Relaxed structures: BaSrTi2O6

The amount of P in BaSrTi2O6 was varied, by putting it in place of one O atom (site 3 of 3) in cells of 40, 20 and 10 atoms. In each cell the atoms and the lattice relaxed.

P substituting for O (site 3 of 3) in BaSrTi2O6 (Amm2), 4.17% P, spin-polarized, relaxed in PBE (VASP):
40
Lattice="-0.0248 5.6758 5.7087 0.0248 5.6758 -5.7087 -8.3748 5.6758 0.0349" pbc="T T T"
O -4.172 8.487 -5.647
Ba -8.253 11.349 -5.545
O -2.16 7.074 -4.181
O -6.191 9.946 -4.144
Ti -2.05 5.674 -2.933
Sr -4.063 8.465 -2.885
Ti -6.114 11.349 -2.883
O -0.069 5.674 -2.827
Ba -8.277 8.634 -2.822
Ba -8.277 14.065 -2.822
O -4.067 5.674 -2.704
O -4.283 11.349 -2.643
O -2.137 4.245 -1.342
O -6.096 7.118 -1.287
O -2.137 7.102 -1.342
O -6.263 9.918 -1.298
O -2.263 9.896 -1.334
O -6.263 12.781 -1.298
Ti -2.029 2.822 -0.097
Sr -4.077 5.674 -0.115
Ti -6.006 8.507 -0.057
Ti -2.029 8.525 -0.097
Ba -8.311 11.349 -0.087
Ti -6.006 14.191 -0.057
Sr -4.068 11.349 -0.028
O -0.168 2.832 0.079
O -4.197 8.536 0.062
O -0.168 8.516 0.079
O -2.387 4.274 1.502
O -2.387 7.073 1.502
O -6.054 9.932 1.54
O -2.185 9.949 1.527
O -6.054 12.767 1.54
O -6.216 7.077 1.565
Ti -2.365 5.674 2.719
Sr -4.088 8.558 2.824
Ti -5.968 11.349 2.754
P -8.385 11.349 2.934
O -2.288 7.127 4.374
O -6.121 9.905 4.422

P substituting for O (site 3 of 3) in BaSrTi2O6 (Amm2), 8.33% P, relaxed in PBE (VASP):
{"group": "Imm2", "cell": {"a": 5.755, "b": 16.707, "c": 5.825}, "sites": [["Ba", "2a", 0, 0, 0.0167], ["Ba", "2b", 0, 0.5, 0.9966], ["O", "2b", 0, 0.5, 0.5119], ["O", "4d", 0, 0.2544, 0.5286], ["O", "8e", 0.2417, 0.366, 0.2726], ["O", "8e", 0.2447, 0.1361, 0.2674], ["P", "2a", 0, 0, 0.5252], ["Sr", "4d", 0, 0.2492, 0.9767], ["Ti", "4d", 0, 0.1442, 0.471], ["Ti", "4d", 0, 0.3732, 0.4762]]}

P substituting for O (site 3 of 3) in BaSrTi2O6 (Amm2), 16.7% P, relaxed in PBE (VASP):
10
Lattice="0 -2.9342 2.9814 0 2.9342 2.9814 -8.7826 0 0" pbc="T T T"
Ba -8.757 0 0.101
O -6.256 -1.399 1.613
O -2.476 -1.399 1.613
O -6.256 1.399 1.613
O -2.476 1.399 1.613
Ti -6.224 0 2.772
Ti -2.508 0 2.772
P -8.757 0 3.117
O -4.366 0 3.199
Sr -4.366 0 5.78
